Crystal record: CaNi4AsP2 (P4/mmm)

The starting structure is a calculated one from the Alexandria database (agm004772889).

Our DFT code relaxed the cell in r2SCAN, with our DFT code's soft PAW datasets, plane waves to 500 eV, Gaussian smearing of 0.1 eV. A copy was also relaxed with the hybrid HSE06 (our DFT code) and PBEsol (our DFT code).

Computing times, on virtual CPUs of a shared AMD EPYC server
Method | k-points | One run
r2SCAN (our DFT code) | 10×10×5 | 45 s on 1 CPU
PBEsol (our DFT code) | 10×10×5 | 31 s on 1 CPU
MS-B86bl (VASP) | 10×10×5 | not given
r2SCAN+rVV10 (our DFT code) | 10×10×5 | 29 s on 1 CPU
HSE06 (our DFT code) | 8×8×4 | 40 s on 4 CPUs
PBEsol+DMFT (w2dynamics) | 12×12×6 | not given
One run is the wall time to compute the 8-atom cell from scratch, at fixed geometry with those k-points, plus any analysis of its bands, orbitals and charges, which differs between methods. DMFT's k-points and times are for primitive cells, which can have fewer atoms, and one run covers its bands and all the iterations of its loop.

The properties listed below are for a state with no moment on Ni. The formation energy's elemental references include orthorhombic P. The resistivity is only the part that phonons cause in a perfect, ordered crystal, by the Boltzmann equation with harmonic phonons and no thermal expansion. In tests, half of 74 compounds measured 1.1 to 2 times r2SCAN's value, or 1.2 to 2.1 times PBEsol's, in part from their defects. A quarter measured more, carbides often several times as much, and a few about a third less than was computed. The mean over directions is the inverse of the mean conductivity, and is near a polycrystal's value. HSE06 tends to make a metal's bands too wide and its moments too large, so a GGA is often nearer to measurement. The density of states is a broadened average over interpolated bands, and can be 20% or more from the value at the Fermi level itself.

Formation energy (eV/atom): r2SCAN gives −0.666, HSE06 gives −0.648, PBEsol gives −0.685
Volume per atom (Å³): r2SCAN gives 13.78, HSE06 gives 13.69, PBEsol gives 13.55
Resistivity from phonons at 300 K (mean over directions), in μΩ cm: r2SCAN gives 22.2, PBEsol gives 20.1
Bulk modulus (GPa): HSE06 gives 144, PBEsol gives 145
Density of states at E_F (states/eV per atom): r2SCAN gives 0.59, HSE06 gives 0.41, PBEsol gives 0.62

It has no band gap in r2SCAN, and the states at the Fermi level are mainly Ni d. It has none in HSE06 either. Dynamical mean-field theory (PBEsol+DMFT in w2dynamics; U = 8.5 eV and J = 0.93 eV on Ni d; a static U of 2 eV on As p and 2 eV on P p) describes the paramagnet at 600 K. Such results depend on U and J, and some true Mott insulators stay metals. The paramagnet is a Fermi liquid. It has a mass enhancement of 1.3 and no large unscreened d moment.

At 0 K, r2SCAN finds no imaginary vibration in a supercell of 144 atoms.

The crystal is tetragonal, P4/mmm (No. 123), with a = 3.895 Å, c = 7.268 Å. Its sites are P 2h (1/2, 1/2, 0.161); Ca 1a (0, 0, 0); Ni 4i (0, 1/2, 0.314); As 1b (0, 0, 1/2).